Relaxed structures: YTaO4

In YTaO4, every Y atom was replaced by Sc, La or Lu. Each began in the structure of YTaO4, and the atoms and the lattice relaxed within its symmetry.

ScTaO4 (P-4m2), unstable to distortion according to a learned potential, relaxed in PBEsol (Quantum ESPRESSO):
{"group": "P-4m2", "cell": {"a": 3.474, "c": 5.141}, "sites": [["O", "2g", 0, 0.5, 0.2093], ["O", "2g", 0, 0.5, 0.68], ["Sc", "1a", 0, 0, 0], ["Ta", "1c", 0.5, 0.5, 0.5]]}
